Monoclinic PtPd2Ag6 from first principles

The starting structure is a calculated one from the Alexandria database (agm003481015).

Structure relaxed by r2SCAN in our DFT code. Relaxed separately: PBEsol (our DFT code) and the machine-learned potential PET-OMat-S.

Computing times, on virtual CPUs of a shared Intel Xeon server
Method | k-points | One run
r2SCAN (our DFT code) | 9×9×4 | 2.4 min on 4 CPUs
r2SCAN (VASP) | 9×9×4 | not given
PBEsol (our DFT code) | 9×9×4 | 1.8 min on 2 CPUs
HSE06 (our DFT code) | 9×9×4 | 2.2 min on 12 CPUs
PET-OMat-S | n/a | under 1 s on 1 CPU
One run is the wall time to compute the 9-atom cell from scratch, at fixed geometry with those k-points, plus any analysis of its bands, orbitals and charges, which differs between methods.

The density of states is a broadened average over interpolated bands, and can be 20% or more from the value at the Fermi level itself.

The crystal is monoclinic (C2/m). Its primitive cell in extended XYZ format, in Å:
9
Lattice="4.4904 -2.0254 0.0075 4.4904 2.0254 0.0075 -2.7027 0 8.1136" pbc="T T T"
Pd 1.799 0 3.62
Pd 4.479 0 4.508
Ag -0.88 0 2.729
Ag 7.158 0 5.4
Ag 0.883 0 6.294
Ag 5.395 0 1.835
Ag 2.7 0 0.909
Ag 3.578 0 7.219
Pt 0 0 0

Property | Method and value
Formation energy (eV/atom) | r2SCAN gives −0.054, PBEsol gives −0.022, PET-OMat-S gives −0.041
Volume per atom (Å³) | r2SCAN gives 16.41, PBEsol gives 15.90, PET-OMat-S gives 16.86
Bulk modulus (GPa) | PBEsol gives 151, PET-OMat-S gives 117
Density of states at E_F (states/eV per atom) | r2SCAN gives 0.24, PBEsol gives 0.28
Shear modulus (GPa) | PBEsol gives 48, PET-OMat-S gives 36
Debye temperature from elasticity (K) | PBEsol gives 263, PET-OMat-S gives 232
Highest phonon at Γ (cm⁻¹) | PBEsol gives 190, PET-OMat-S gives 171

It has no band gap in r2SCAN. It has none in HSE06 either. With 12×12×5 k-points in place of 9×9×4, r2SCAN gives a density of states at E_F of 0.27 states/eV per atom.

At 0 K, PBEsol finds no imaginary vibration at the zone centre.